Computed properties of Mo4Al3Pt (Fmm2)

This crystal was modelled from Mo4Ir3Pt (Fmm2; itself made from MoIr by substitution) by replacing Ir by Al.

r2SCAN: meta-GGA DFT (our DFT code), gave the structure
HSE06: hybrid DFT (our DFT code), at the r2SCAN geometry
PBEsol: plane-wave DFT (our DFT code), relaxed for itself
SevenNet-l3i5: machine-learned potential, relaxed for itself

Computing times, on virtual CPUs of a shared AMD EPYC server
Method | k-points | One run
r2SCAN (our DFT code) | 8×8×8 | 79 s on 1 CPU
PBEsol (our DFT code) | 8×8×8 | 52 s on 1 CPU
v2-sregTM (VASP) | 8×8×8 | not given
LAK (VASP) | 8×8×8 | not given
HSE06 (our DFT code) | 7×7×7 | 93 s on 6 CPUs
SevenNet-l3i5 | n/a | under 1 s on 1 CPU
PBEsol+DMFT (w2dynamics) | 8×8×8 | not given
One run is the wall time to compute the 8-atom cell from scratch, at fixed geometry with those k-points, plus any analysis of its bands, orbitals and charges, which differs between methods. DMFT's k-points and times are for primitive cells, which can have fewer atoms, and one run covers its bands and all the iterations of its loop.

A machine-learned potential finds that this structure, once disturbed, distorts and gains at least 45 meV per atom. HSE06 tends to make a metal's bands too wide and its moments too large, so a GGA is often nearer to measurement. The density of states is a broadened average over interpolated bands, and can be 20% or more from the value at the Fermi level itself.

data_Mo4Al3Pt
_symmetry_space_group_name_H-M 'Fmm2'
_symmetry_Int_Tables_number 42
_cell_length_a 5.405
_cell_length_b 9.032
_cell_length_c 9.983
_cell_angle_alpha 90
_cell_angle_beta 90
_cell_angle_gamma 90
loop_
_atom_site_label
_atom_site_fract_x
_atom_site_fract_y
_atom_site_fract_z
Mo1 0.2331 0 0.1966
Mo2 0.25 0.25 0.0555
Al1 0 0.2562 0.303
Al2 0 0 0.4507
Pt1 0 0 0.9392

Property | r2SCAN | HSE06 | PBEsol | SevenNet-l3i5
Formation energy (eV/atom) | −0.249 | n/a | −0.219 | −0.234
Volume per atom (Å³) | 15.23 | n/a | 15.00 | 15.48
Density of states at E_F (states/eV per atom) | 0.51 | 0.37 | 0.57 | n/a
Highest phonon at Γ (cm⁻¹) | n/a | n/a | 377 | 309

It has no band gap in r2SCAN, and the states at the Fermi level are mainly Mo d. It has none in HSE06 either. Dynamical mean-field theory (PBEsol+DMFT in w2dynamics; U = 3.2 eV and J = 0.53 eV on Mo d) describes the paramagnet at 600 K. Such results depend on U and J. The paramagnet is a Fermi liquid. It has a mass enhancement of 1.1 and no large unscreened d moment.

At 0 K, PBEsol finds it unstable, with imaginary vibration at the zone centre (down to 39i cm⁻¹).